Trigonal RuNiSi4 from first principles

The starting structure is that of CoSi2 (Fm-3m), with Co replaced by equal parts of Ru and Ni in one ordered arrangement.

Method
Structure relaxed by PBE in the program VASP. Relaxed separately: the machine-learned potential SevenNet-0.

Computing times, on virtual CPUs of a shared server
Method | k-points | One run
PBE (VASP) | 10×10×10 | 2.4 min on 1 CPU
MS2 (VASP) | 10×10×10 | 7.1 min on 2 CPUs
SevenNet-0 | n/a | under 1 s on 1 CPU
One run is the wall time to compute the 6-atom cell from scratch, at fixed geometry with those k-points, plus any analysis of its bands, orbitals and charges, which differs between methods.

A machine-learned potential finds that this structure, once disturbed, distorts and gains at least 33 meV per atom. The density of states is a broadened average over interpolated bands, and can be 20% or more from the value at the Fermi level itself. The properties listed below are for a state with no moment on Ni.

Structure
data_RuNiSi4
_symmetry_space_group_name_H-M 'R-3m'
_symmetry_Int_Tables_number 166
_cell_length_a 3.898
_cell_length_b 3.898
_cell_length_c 19.559
_cell_angle_alpha 90
_cell_angle_beta 90
_cell_angle_gamma 120
loop_
_atom_site_label
_atom_site_fract_x
_atom_site_fract_y
_atom_site_fract_z
Si1 0 0 0.1259
Si2 0 0 0.3799
Ni1 0 0 0.5
Ru1 0 0 0

Properties
Method | Formation energy (eV/atom) | Volume per atom (Å³) | Bulk modulus (GPa) | Density of states at E_F (states/eV per atom)
PBE | −0.328 | 14.30 | n/a | 0.36
SevenNet-0 | −0.397 | 14.31 | 140 | n/a

It has no band gap in PBE, and the states at the Fermi level are mainly Ru d and Si p.

Stability
At 0 K, SevenNet-0 finds a vibration that is very soft or unstable.